Relaxed structures: ScAlN2

Films of ScAlN2 with (010) faces were cut to different thicknesses. Each has the bulk's composition, and bare surfaces. Indices refer to the conventional cell of the ordered crystal (C2/m). On the cubic axes of the simpler crystal in which Al and Sc aren't told apart, (010) is of the type {110}. The in-plane lattice was held at the bulk's, and all atoms relaxed.

The (010) surface of ScAlN2 (C2/m), 6.0 Å film, relaxed in PBEsol (VASP):
32
Lattice="5.2654 0.0003 0 -1.6513 9.8976 0 0 0 17.5345" pbc="T T F"
Sc 2.649 3.622 6.375
N -0.826 4.949 6.355
Sc 0.965 6.276 6.375
N 0.692 2.363 6.565
N 2.922 7.535 6.565
N 2.633 0 6.657
Al 4.405 1.196 6.919
Al -0.791 8.702 6.919
Al -0.058 3.763 7.587
Al 3.672 6.135 7.587
N 1.807 4.949 7.701
N 3.525 2.547 7.848
N 0.089 7.35 7.848
Sc 1.738 1.264 8.004
Sc 1.876 8.634 8.004
N 0 0 8.184
N -0.826 4.949 9.35
Sc 2.702 3.685 9.53
Sc 0.912 6.213 9.53
N 0.915 2.402 9.687
N 2.699 7.496 9.687
N 2.633 0 9.834
Al 4.498 1.186 9.947
Al -0.884 8.711 9.947
Al 0.035 3.753 10.615
Al 3.58 6.145 10.615
N 1.807 4.949 10.877
N 3.748 2.586 10.97
N -0.134 7.312 10.97
N 0 0 11.179
Sc 1.791 1.327 11.16
Sc 1.823 8.571 11.16
